Nb2WReS8 (P3m1)

This crystal was modelled from Nb2WMoS8 (P3m1; itself made from WS2 by substitution) by replacing Mo by Re.

We optimised the atoms and lattice with plane-wave PBE+D3(BJ) in GPAW, keeping the symmetry.

Computing times, on virtual CPUs of a shared server
Method | k-points | One run
PBE+D3(BJ) (GPAW) | 10×10×1 | 2.5 min on 8 CPUs
rSCAN (Quantum ESPRESSO) | 10×10×1 | not given
One run is the wall time to compute the 12-atom cell from scratch, at fixed geometry with those k-points, plus any analysis of its bands, orbitals and charges, which differs between methods.

A machine-learned potential finds that this structure, once disturbed, distorts and gains at least 14 meV per atom. The density of states is a broadened average over interpolated bands, and can be 20% or more from the value at the Fermi level itself. The formation energy's elemental references include the S8 molecule. The spins were started parallel, and another order may lie lower.

Trigonal, P3m1 (No. 156), with a = 3.239 Å, c = 23.634 Å
S 1b (1/3, 2/3, 0.3140), 1c (2/3, 1/3, 0.0618), 1b (1/3, 2/3, 0.4402), 1c (2/3, 1/3, 0.1926), 1b (1/3, 2/3, 0.8072), 1c (2/3, 1/3, 0.5544), 1b (1/3, 2/3, 0.9413), 1c (2/3, 1/3, 0.6884)
Nb 1b (1/3, 2/3, 0.6219), 1c (2/3, 1/3, 0.8741)
Re 1c (2/3, 1/3, 0.3767)
W 1b (1/3, 2/3, 0.1274)

Property | PBE+D3(BJ)
Formation energy (eV/atom) | −0.932
Spin moment per atom (μB) | 0.04
Volume per atom (Å³) | 17.90
Density of states within 0.4 eV of E_F (states/eV per atom) | 0.51

It has no band gap in PBE+D3(BJ), and the states at the Fermi level are mainly Nb d and Re d.